Relaxed structures: Al4Sb3P

Biaxial strain was applied to Al4Sb3P in the (001) plane. Positive strain is tensile. The atoms and the rest of the lattice relaxed, so that the only stress is the imposed one.

Al4Sb3P (P-43m), -1% biaxial strain in the (001) plane, relaxed in PBEsol (VASP):
{"group": "P-42m", "cell": {"a": 5.929, "c": 6.048}, "sites": [["Al", "4n", 0.265, 0.265, 0.7648], ["P", "1d", 0.5, 0.5, 0], ["Sb", "1a", 0, 0, 0], ["Sb", "2f", 0, 0.5, 0.5]]}

Al4Sb3P (P-43m), -2% biaxial strain in the (001) plane, relaxed in PBEsol (VASP):
{"group": "P-42m", "cell": {"a": 5.869, "c": 6.107}, "sites": [["Al", "4n", 0.2652, 0.2652, 0.7647], ["P", "1d", 0.5, 0.5, 0], ["Sb", "1a", 0, 0, 0], ["Sb", "2f", 0, 0.5, 0.5]]}

Al4Sb3P (P-43m), -3% biaxial strain in the (001) plane, relaxed in PBEsol (VASP):
{"group": "P-42m", "cell": {"a": 5.809, "c": 6.165}, "sites": [["Al", "4n", 0.2654, 0.2654, 0.7646], ["P", "1d", 0.5, 0.5, 0], ["Sb", "1a", 0, 0, 0], ["Sb", "2f", 0, 0.5, 0.5]]}

Al4Sb3P (P-43m), -3% biaxial strain in the (001) plane, other dimensions held, relaxed in PBEsol (VASP):
{"group": "P-42m", "cell": {"a": 5.809, "c": 5.989}, "sites": [["Al", "4n", 0.2655, 0.2655, 0.765], ["P", "1d", 0.5, 0.5, 0], ["Sb", "1a", 0, 0, 0], ["Sb", "2f", 0, 0.5, 0.5]]}
